Relaxed structures: Ge3N4

One point defect at a time was put into Ge3N4: N vacancy (site 4 of 4); Ge vacancy (site 1 of 2). The perfect cell has 28 atoms. Its lattice was held, and the atoms relaxed.

A neutral Ge vacancy (site 1 of 2) in Ge3N4 (P31c), 28-atom cell, spin-polarized, relaxed in PBEsol (VASP):
27
Lattice="0 0 5.9464 8.2239 0 0 -4.112 7.1221 0" pbc="T T T"
N 0.135 4.753 0.503
Ge 1.361 3.574 1.162
Ge 0.202 6.484 1.159
N -1.141 2.42 1.35
N 2.614 0.001 1.429
N 2.778 4.808 1.425
N 1.219 2.741 2.797
N 1.086 6.81 2.761
Ge -0.373 1.82 2.894
N -2.116 4.68 2.944
Ge 2.681 5.908 2.918
Ge -2.389 6.476 2.897
N 4.092 7.098 2.93
N 4.106 2.403 3.812
Ge 4.377 0.601 4.139
Ge 2.409 3.044 4.152
Ge 5.556 3.495 4.215
N 2.617 0.042 4.359
N 6.831 2.176 4.357
N 2.702 4.849 4.407
N 5.193 0.347 5.79
N 1.766 2.395 5.755
N 5.39 4.495 5.764
Ge 1.723 0.561 5.891
Ge 6.825 1.245 5.938
Ge 3.739 5.299 5.879
N 4.084 7.107 5.884
